Relaxed structures: K6OSe2

Superlattices of K6OSe2 and K6OS2 were built with (0001) interfaces. Each has n planes of Se and then n of S, and n was varied. Indices refer to the conventional cell of the ordered crystal (P-3m1). Each stands free: its atoms and lattice relaxed, so the two kinds of layer share one in-plane lattice. The two pure crystals are given unstrained, in the same structure.

K6OSe2 (P-3m1), unstable to distortion according to a learned potential, relaxed in r2SCAN (VASP):
{"group": "P-3m1", "cell": {"a": 7.343, "c": 5.52}, "sites": [["K", "6i", 0.1757, 0.3514, 0.2299], ["O", "1a", 0, 0, 0], ["Se", "2d", "1/3", "2/3", 0.7382]]}

K6OSe2 (P-3m1), unstable to distortion according to a learned potential, relaxed in AM05 (Quantum ESPRESSO):
{"group": "P-3m1", "cell": {"a": 7.375, "c": 5.526}, "sites": [["K", "6i", 0.1751, 0.3502, 0.2283], ["O", "1a", 0, 0, 0], ["Se", "2d", "1/3", "2/3", 0.7387]]}

K6OSeS (P3m1), 1 + 1 superlattice, unstable to distortion according to a learned potential, relaxed in PBEsol (VASP):
{"group": "P3m1", "cell": {"a": 7.257, "c": 5.357}, "sites": [["K", "3d", 0.175, 0.3501, 0.233], ["K", "3d", 0.3578, 0.1789, 0.7695], ["O", "1a", 0, 0, 0.9937], ["S", "1c", "2/3", "1/3", 0.2585], ["Se", "1b", "1/3", "2/3", 0.7405]]}

K6OSeS (P3m1), 1 + 1 superlattice, unstable to distortion according to a learned potential, relaxed in AM05 (Quantum ESPRESSO):
{"group": "P3m1", "cell": {"a": 7.337, "c": 5.399}, "sites": [["K", "3d", 0.1782, 0.3564, 0.771], ["K", "3d", 0.3497, 0.1748, 0.2313], ["O", "1a", 0, 0, 0.9951], ["S", "1b", "1/3", "2/3", 0.2578], ["Se", "1c", "2/3", "1/3", 0.7402]]}

K6OSeS (P-3m1), 2 + 2 superlattice, unstable to distortion according to a learned potential, relaxed in PBEsol (VASP):
{"group": "P-3m1", "cell": {"a": 7.256, "c": 10.714}, "sites": [["K", "6i", 0.176, 0.352, 0.8808], ["K", "6i", 0.178, 0.3561, 0.3875], ["O", "1a", 0, 0, 0], ["O", "1b", 0, 0, 0.5], ["S", "2d", "1/3", "2/3", 0.6277], ["Se", "2d", "1/3", "2/3", 0.1309]]}

K6OS2 (P-3m1), unstable to distortion according to a learned potential, relaxed in PBEsol (VASP):
{"group": "P-3m1", "cell": {"a": 7.212, "c": 5.227}, "sites": [["K", "6i", 0.1785, 0.357, 0.2337], ["O", "1a", 0, 0, 0], ["S", "2d", "1/3", "2/3", 0.7428]]}

K6OS2 (P-3m1), unstable to distortion according to a learned potential, relaxed in AM05 (Quantum ESPRESSO):
{"group": "P-3m1", "cell": {"a": 7.297, "c": 5.269}, "sites": [["K", "6i", 0.178, 0.356, 0.232], ["O", "1a", 0, 0, 0], ["S", "2d", "1/3", "2/3", 0.7427]]}
